Relaxed structures: SrCaRuO4

In SrCaRuO4, every Sr atom was replaced by Ba or Pb. Each began in the structure of SrCaRuO4, and the atoms and the lattice relaxed within its symmetry.

SrCaRuO4 (I4mm), spin-polarized, unstable to distortion according to a learned potential, relaxed in PBE (VASP):
{"group": "I4mm", "cell": {"a": 3.85, "c": 12.591}, "sites": [["Ca", "2a", 0, 0, 0.6484], ["O", "2a", 0, 0, 0.1627], ["O", "2a", 0, 0, 0.8311], ["O", "4b", 0, 0.5, 0.0033], ["Ru", "2a", 0, 0, 0.0005], ["Sr", "2a", 0, 0, 0.3507]]}
